Ca3Sc4O9 (R3)

This crystal was built from Sr3Sc4O9 (R3) by replacing Sr by Ca.

Our DFT code relaxed the cell in r2SCAN, with our DFT code's soft PAW datasets, plane waves to 500 eV, Gaussian smearing of 0.02 eV. That geometry also served for the hybrid HSE06 (VASP). A copy was also relaxed with PBEsol (our DFT code).

Computing times, on virtual CPUs of a shared AMD EPYC server
Method | k-points | One run
r2SCAN (our DFT code) | 6×6×6 | 1.8 min on 1 CPU
PBEsol (our DFT code) | 6×6×6 | 81 s on 1 CPU
RS-DDH (VASP) | 3×3×3 | not given
HSE06 (VASP) | 3×3×3 | not given
One run is the wall time to compute the 16-atom cell from scratch, at fixed geometry with those k-points, plus any analysis of its bands, orbitals and charges, which differs between methods. One run of RS-DDH (VASP) leaves out the run for its permittivity.

Band gap (eV): r2SCAN gives 4.54, HSE06 gives 5.77, PBEsol gives 4.02
Formation energy (eV/atom): r2SCAN gives −3.561, PBEsol gives −3.360
Volume per atom (Å³): r2SCAN gives 12.92, PBEsol gives 12.73
Mean static permittivity: r2SCAN gives 17.5, PBEsol gives 18.8
Bulk modulus (GPa): PBEsol gives 143
Harmonic-mean electron mass (m_e): r2SCAN gives 2.067, PBEsol gives 2.110

In r2SCAN the gap is nearly direct; the valence edge is mainly O p; the conduction edge is mainly Sc d.

At 0 K, r2SCAN finds no imaginary vibration at the zone centre.

data_Ca3Sc4O9
_symmetry_space_group_name_H-M 'R3'
_symmetry_Int_Tables_number 146
_cell_length_a 5.524
_cell_length_b 5.524
_cell_length_c 23.466
_cell_angle_alpha 90
_cell_angle_beta 90
_cell_angle_gamma 120
loop_
_atom_site_label
_atom_site_fract_x
_atom_site_fract_y
_atom_site_fract_z
O1 0.0181 0.615 0.0317
O2 0.3309 0.0698 0.2522
O3 0.5935 0.0047 0.1456
Sc1 0 0 0.3037
Sc2 0 0 0.4282
Sc3 0 0 0.7403
Sc4 0 0 0.8675
Ca1 0 0 0.9953
Ca2 0 0 0.174
Ca3 0 0 0.5642

Ca has 6 O at 2.29 to 2.62 Å; Sc has 6 O at 2.03 to 2.36 Å.